Crystal record: In3ScO6 (R32)

This crystal was modelled from In3GaO6 (R3; itself made from In2O3 by substitution) by replacing Ga by Sc, then rearranging the Sc and In atoms into a pattern of space group R32.

Structure relaxed by PBEsol in the program Quantum ESPRESSO. Also run on that structure: the hybrid HSEsol (VASP) and SCAN (VASP). Relaxed separately: the machine-learned potential MACE-MPA-0.

Computing times, on virtual CPUs of a shared server
Method | k-points | One run
PBEsol (Quantum ESPRESSO) | 4×4×4 | 3.6 min on 8 CPUs
SCAN (VASP) | 4×4×4 | not given
HSEsol (VASP) | 3×3×3 | not given
MACE-MPA-0 | n/a | under 1 s on 1 CPU
One run is the wall time to compute the 20-atom cell from scratch, at fixed geometry with those k-points, plus any analysis of its bands, orbitals and charges, which differs between methods.

The crystal is trigonal, R32 (No. 155, hexagonal axes), with a = 5.447 Å, c = 28.940 Å. Its sites are O 18f (0.3701, 0.0263, 0.0839), 9d (0, 0.7045, 0), 9e (0, 0.7108, 1/2); Sc 6c (0, 0, 0.4474); In 6c (0, 0, 0.0541), 6c (0, 0, 0.3031), 6c (0, 0, 0.1961). Sc has 6 O at 2.06 to 2.19 Å; In has 6 O at 2.12 to 2.26 Å.

Property | Method and value
Band gap (eV) | PBEsol gives 2.16, HSEsol gives 3.67, SCAN gives 2.74
Formation energy (eV/atom) | PBEsol gives −2.140, MACE-MPA-0 gives −2.199
Volume per atom (Å³) | PBEsol gives 12.39, MACE-MPA-0 gives 12.94
Bulk modulus (GPa) | MACE-MPA-0 gives 157
Harmonic-mean electron mass (m_e) | PBEsol gives 0.266, SCAN gives 0.288

In PBEsol the gap is indirect; the valence edge is mainly O p; the conduction edge is mainly In s and O s.

At 0 K, MACE-MPA-0 finds no imaginary vibration in a supercell of 80 atoms. In PBEsol another ordering, of space group R-3, lies 7 meV/atom lower.